Computed properties of PbHg4Se5 (I-4m2)

This crystal was built from CdHg4Se5 (I-4m2) by replacing Cd by Pb.

How was it computed?
PBEsol: plane-wave DFT, gave the structure
PET-OMAD-S+D3(BJ): machine-learned potential, relaxed for itself
r2SCAN: meta-GGA DFT, relaxed for itself

Computing times, on virtual CPUs of a shared AMD EPYC server
Method | k-points | One run
PBEsol | 6×6×6 | 66 s on 1 CPU
r2SCAN | 6×6×6 | 2.3 min on 1 CPU
PET-OMAD-S+D3(BJ) | n/a | under 1 s on 1 CPU
One run is the wall time to compute the 10-atom cell from scratch, at fixed geometry with those k-points, plus any analysis of its bands, orbitals and charges, which differs between methods.

A machine-learned potential finds that this structure, once disturbed, distorts and gains at least 17 meV per atom. Spin-orbit coupling is left out of the properties listed below, though the crystal holds Hg and Pb.

What does the calculation predict?
Property | PBEsol | PET-OMAD-S+D3(BJ) | r2SCAN
Band gap (eV) | 0.00 | n/a | 0.16
Formation energy (eV/atom) | −0.203 | −0.127 | −0.273
Volume per atom (Å³) | 30.65 | 29.61 | 31.43
Highest TO phonon at Γ (cm⁻¹) | 164 | 175 | n/a

It has no band gap in PBEsol.

What is known of its stability?
At 0 K, PBEsol finds a vibration that is very soft or unstable.

Where are the atoms?
data_PbHg4Se5
_symmetry_space_group_name_H-M 'I-4m2'
_symmetry_Int_Tables_number 119
_cell_length_a 4.407
_cell_length_b 4.407
_cell_length_c 31.564
_cell_angle_alpha 90
_cell_angle_beta 90
_cell_angle_gamma 90
loop_
_atom_site_label
_atom_site_fract_x
_atom_site_fract_y
_atom_site_fract_z
Se1 0 0.5 0.25
Se2 0 0.5 0.0608
Se3 0.5 0 0.1554
Pb1 0 0 0
Hg1 0 0 0.2027
Hg2 0 0 0.3919

Hg has 4 Se at 2.66 Å; Pb has 4 Se at 2.92 Å.